Relaxed structures: Ga5AlP6

Biaxial strain was applied to Ga5AlP6 in the (001) plane. Positive strain is tensile. Indices refer to the conventional cell of the ordered crystal (Cm). On the hexagonal axes of the simpler crystal in which Al and Ga aren't told apart, (001) is of the type {10-11}. The atoms and the rest of the lattice relaxed, so that the only stress is the imposed one.

Ga5AlP6 (Cm), +1.5% biaxial strain in the (001) plane, relaxed in PBEsol (VASP):
{"group": "Cm", "cell": {"a": 14.494, "b": 3.896, "c": 9.074, "beta": 106.06}, "sites": [["Al", "2a", 0.1114, 0.5, 0.7227], ["Ga", "2a", 0.0554, 0.5, 0.1118], ["Ga", "2a", 0.2223, 0, 0.4447], ["Ga", "2a", 0.2782, 0, 0.0569], ["Ga", "2a", 0.3888, 0.5, 0.7789], ["Ga", "2a", 0.4445, 0.5, 0.3897], ["P", "2a", 0.098, 0, 0.5697], ["P", "2a", 0.1518, 0, 0.178], ["P", "2a", 0.2648, 0.5, 0.9041], ["P", "2a", 0.3187, 0.5, 0.5117], ["P", "2a", 0.4312, 0, 0.2371], ["P", "2a", 0.485, 0, 0.8446]]}

Ga5AlP6 (Cm), +3% biaxial strain in the (001) plane, relaxed in PBEsol (VASP):
{"group": "Cm", "cell": {"a": 14.709, "b": 3.954, "c": 8.982, "beta": 106.26}, "sites": [["Al", "2a", 0.1117, 0.5, 0.7236], ["Ga", "2a", 0.0555, 0.5, 0.1119], ["Ga", "2a", 0.2224, 0, 0.4451], ["Ga", "2a", 0.2785, 0, 0.0578], ["Ga", "2a", 0.3888, 0.5, 0.7792], ["Ga", "2a", 0.4449, 0.5, 0.3907], ["P", "2a", 0.0986, 0, 0.5712], ["P", "2a", 0.1509, 0, 0.1758], ["P", "2a", 0.2653, 0.5, 0.905], ["P", "2a", 0.3177, 0.5, 0.5094], ["P", "2a", 0.4317, 0, 0.2381], ["P", "2a", 0.4839, 0, 0.8421]]}

Ga5AlP6 (Cm), +4.5% biaxial strain in the (001) plane, relaxed in PBEsol (VASP):
{"group": "Cm", "cell": {"a": 14.923, "b": 4.012, "c": 8.89, "beta": 106.47}, "sites": [["Al", "2a", 0.112, 0.5, 0.7247], ["Ga", "2a", 0.0556, 0.5, 0.112], ["Ga", "2a", 0.2224, 0, 0.4455], ["Ga", "2a", 0.279, 0, 0.0586], ["Ga", "2a", 0.3888, 0.5, 0.7794], ["Ga", "2a", 0.4454, 0.5, 0.3917], ["P", "2a", 0.0991, 0, 0.5728], ["P", "2a", 0.15, 0, 0.1734], ["P", "2a", 0.2657, 0.5, 0.906], ["P", "2a", 0.3168, 0.5, 0.507], ["P", "2a", 0.4323, 0, 0.2393], ["P", "2a", 0.4829, 0, 0.8395]]}

Ga5AlP6 (Cm), +4.5% biaxial strain in the (001) plane, other dimensions held, relaxed in PBEsol (VASP):
{"group": "Cm", "cell": {"a": 14.923, "b": 4.012, "c": 9.199, "beta": 106.55}, "sites": [["Al", "2a", 0.1114, 0.5, 0.7231], ["Ga", "2a", 0.0554, 0.5, 0.1117], ["Ga", "2a", 0.2222, 0, 0.4449], ["Ga", "2a", 0.2784, 0, 0.0571], ["Ga", "2a", 0.3887, 0.5, 0.7789], ["Ga", "2a", 0.4447, 0.5, 0.3902], ["P", "2a", 0.0984, 0, 0.571], ["P", "2a", 0.1514, 0, 0.1769], ["P", "2a", 0.265, 0.5, 0.9045], ["P", "2a", 0.3182, 0.5, 0.5105], ["P", "2a", 0.4316, 0, 0.2379], ["P", "2a", 0.4845, 0, 0.8433]]}
